Computed properties of RbCdAlBr6 (P312)

This crystal was modelled from RbCdInBr6 (P312) by replacing In by Al.

How was it computed?
The geometry is from r2SCAN (our DFT code, 500 eV cutoff) under symmetry constraints. Single-point runs followed with the hybrid HSE06 (our DFT code). Values from PBEsol (our DFT code) and the machine-learned potential PET-OMAD-S follow a separate relaxation.

Computing times, on virtual CPUs of a shared AMD EPYC server
Method | k-points | One run
r2SCAN (our DFT code) | 4×4×3 | 33 s on 1 CPU
PBEsol (our DFT code) | 4×4×3 | 22 s on 1 CPU
r2SCAN-L (VASP) | 4×4×3 | not given
HSE06 (our DFT code) | 2×2×2 | 33 s on 1 CPU
DD-RSH-CAM (our DFT code) | 2×2×2 | 44 s on 1 CPU
PET-OMAD-S | n/a | under 1 s on 1 CPU
One run is the wall time to compute the 9-atom cell from scratch, at fixed geometry with those k-points, plus any analysis of its bands, orbitals and charges, which differs between methods. One run of DD-RSH-CAM (our DFT code) leaves out the run for its permittivity.

The formation energy's elemental references include the Br2 molecule.

Where are the atoms?
The crystal is trigonal, P312 (No. 149), with a = 6.882 Å, c = 7.662 Å. Its sites are Br 6l (0.6488, 0.0281, 0.307); Rb 1a (0, 0, 0); Cd 1d (1/3, 2/3, 1/2); Al 1f (2/3, 1/3, 1/2). Rb has 6 Br at 3.44 Å; Al has 6 Br at 2.52 Å; Cd has 6 Br at 2.77 Å.

What does the calculation predict?
Property | r2SCAN | HSE06 | PBEsol | PET-OMAD-S
Band gap (eV) | 3.95 | 4.49 | 3.28 | n/a
Formation energy (eV/atom) | −1.472 | n/a | −1.313 | −1.293
Volume per atom (Å³) | 34.92 | n/a | 34.12 | 34.04
Mean static permittivity | 6.7 | n/a | 7.1 | n/a
Bulk modulus (GPa) | n/a | n/a | 15 | 16
Harmonic-mean electron mass (m_e) | 0.414 | n/a | 0.369 | n/a
Long-wavelength refractive index | 1.72 | n/a | 1.79 | n/a
Shear modulus (GPa) | n/a | n/a | 6 | 7

In r2SCAN the gap is nearly direct; the valence edge is mainly Br p. The hybrid DD-RSH-CAM in our DFT code disagrees on the band gap, giving 6.25 eV.

What is known of its stability?
At 0 K, r2SCAN finds no imaginary vibration at the zone centre.